Relaxed structures: ScTaAs2Cl2

In ScTaAs2Cl2, every As atom was replaced by P, Sb or Bi. Each began in the structure of ScTaAs2Cl2, and the atoms and the lattice relaxed within its symmetry.

ScTaSb2Cl2 (P2/m), held on the lattice of ScTaAs2Cl2, relaxed in PBE+D3(BJ):
{"group": "P2/m", "cell": {"a": 6.318, "b": 3.071, "c": 6.41, "beta": 99.69}, "sites": [["Cl", "2m", 0.2528, 0, 0.3517], ["Sb", "2n", 0.3183, 0.5, 0.8413], ["Sc", "1a", 0, 0, 0], ["Ta", "1f", 0, 0.5, 0.5]]}
